Relaxed structures: Mn4Pd5Ag

The amount of Fe in Mn4Pd5Ag was varied, by putting it in place of one Mn atom (next to 1 Ag, 5 Mn and 8 Pd) in cells of 20 and 10 atoms. In each cell the atoms and the lattice relaxed.

Mn4Pd5Ag (P4/mmm), spin-polarized, not the ground state, relaxed in PBEsol:
{"group": "P4/mmm", "cell": {"a": 3.137, "c": 14.9}, "sites": [["Ag", "1b", 0, 0, 0.5], ["Mn", "2g", 0, 0, 0.0995], ["Mn", "2g", 0, 0, 0.2991], ["Pd", "1c", 0.5, 0.5, 0], ["Pd", "2h", 0.5, 0.5, 0.1972], ["Pd", "2h", 0.5, 0.5, 0.39]]}

Mn4Pd5Ag (P4/mmm), spin-polarized, not the ground state, relaxed in HSE06:
{"group": "P4/mmm", "cell": {"a": 3.21, "c": 15.287}, "sites": [["Ag", "1b", 0, 0, 0.5], ["Mn", "2g", 0, 0, 0.0995], ["Mn", "2g", 0, 0, 0.2995], ["Pd", "1c", 0.5, 0.5, 0], ["Pd", "2h", 0.5, 0.5, 0.1978], ["Pd", "2h", 0.5, 0.5, 0.3919]]}

Mn4Pd5Ag (P4/mmm), spin-polarized, not the ground state, relaxed in HSE03:
{"group": "P4/mmm", "cell": {"a": 3.211, "c": 15.298}, "sites": [["Ag", "1b", 0, 0, 0.5], ["Mn", "2g", 0, 0, 0.0995], ["Mn", "2g", 0, 0, 0.2994], ["Pd", "1c", 0.5, 0.5, 0], ["Pd", "2h", 0.5, 0.5, 0.1978], ["Pd", "2h", 0.5, 0.5, 0.3917]]}

Fe substituting for Mn (next to 1 Ag, 5 Mn and 8 Pd) in Mn4Pd5Ag (P4/mmm), 12.5% Fe, spin-polarized, not the ground state, relaxed in r2SCAN:
20
Lattice="-3.1547 3.1547 0 -3.1547 -3.1547 0 3.1547 0 15.2258" pbc="T T T"
Pd -1.577 -1.577 0.019
Pd -1.577 1.577 0.019
Mn -3.155 0 1.529
Mn 0 0 1.542
Pd -1.577 -1.577 3.043
Pd -1.577 1.577 3.043
Mn -3.155 0 4.542
Fe 0 0 4.538
Pd -1.577 -1.577 5.901
Pd -1.577 1.577 5.901
Ag -3.155 0 7.59
Ag 0 0 7.579
Pd -1.577 -1.577 9.265
Pd -1.577 1.577 9.265
Mn -3.155 0 10.678
Mn 0 0 10.675
Pd -1.577 -1.577 12.225
Pd -1.577 1.577 12.225
Mn -3.155 0 13.729
Mn 0 0 13.725

Fe substituting for Mn (next to 1 Ag, 5 Mn and 8 Pd) in Mn4Pd5Ag (P4/mmm), 12.5% Fe, spin-polarized, not the ground state, relaxed in PBEsol:
20
Lattice="-3.123 3.123 0 -3.123 -3.123 0 3.123 0 14.9505" pbc="T T T"
Pd -1.562 -1.561 0.016
Pd -1.562 1.561 0.016
Mn -3.123 0 1.492
Mn 0 0 1.51
Pd -1.562 -1.561 2.971
Pd -1.562 1.561 2.971
Mn -3.123 0 4.457
Fe 0 0 4.454
Pd -1.562 -1.561 5.792
Pd -1.562 1.561 5.792
Ag 0 0 7.446
Ag -3.123 0 7.457
Pd -1.561 -1.561 9.114
Pd -1.561 1.561 9.114
Mn -3.123 0 10.488
Mn 0 0 10.486
Pd -1.562 -1.561 12.009
Pd -1.562 1.561 12.009
Mn -3.123 0 13.483
Mn 0 0 13.479

Fe substituting for Mn (next to 1 Ag, 5 Mn and 8 Pd) in Mn4Pd5Ag (P4/mmm), 25% Fe, spin-polarized, not the ground state, relaxed in r2SCAN:
10
Lattice="2.9561 0 0 0 2.9561 0 0 0 17.2236" pbc="T T T"
Pd 1.478 1.478 0.033
Mn 0 0 1.746
Pd 1.478 1.478 3.486
Fe 0 0 5.118
Pd 1.478 1.478 6.617
Ag 0 0 8.553
Pd 1.478 1.478 10.484
Mn 0 0 12.105
Pd 1.478 1.478 13.826
Mn 0 0 15.537

Fe substituting for Mn (next to 1 Ag, 5 Mn and 8 Pd) in Mn4Pd5Ag (P4/mmm), 25% Fe, spin-polarized, not the ground state, relaxed in PBEsol:
10
Lattice="2.8577 0 0 0 2.8577 0 0 0 17.6248" pbc="T T T"
Pd 1.429 1.429 0.02
Mn 0 0 1.763
Pd 1.429 1.429 3.504
Fe 0 0 5.212
Pd 1.429 1.429 6.811
Ag 0 0 8.782
Pd 1.429 1.429 10.753
Mn 0 0 12.408
Pd 1.429 1.429 14.159
Mn 0 0 15.9

Fe substituting for Mn (next to 1 Ag, 5 Mn and 8 Pd) in Mn4Pd5Ag (P4/mmm), 25% Fe, spin-polarized, not the ground state, relaxed in HSE06:
10
Lattice="3.0262 0 0 0 3.0262 0 0 0 16.9498" pbc="T T T"
Pd 1.513 1.513 0.049
Mn 0 0 1.757
Pd 1.513 1.513 3.509
Fe 0 0 5.059
Pd 1.513 1.513 6.496
Ag 0 0 8.388
Pd 1.513 1.513 10.271
Mn 0 0 11.872
Pd 1.513 1.513 13.584
Mn 0 0 15.289

Fe substituting for Mn (next to 1 Ag, 5 Mn and 8 Pd) in Mn4Pd5Ag (P4/mmm), 25% Fe, spin-polarized, not the ground state, relaxed in HSE03:
10
Lattice="3.026 0 0 0 3.026 0 0 0 16.9715" pbc="T T T"
Pd 1.513 1.513 0.048
Mn 0 0 1.757
Pd 1.513 1.513 3.507
Fe 0 0 5.064
Pd 1.513 1.513 6.505
Ag 0 0 8.402
Pd 1.513 1.513 10.289
Mn 0 0 11.889
Pd 1.513 1.513 13.603
Mn 0 0 15.309
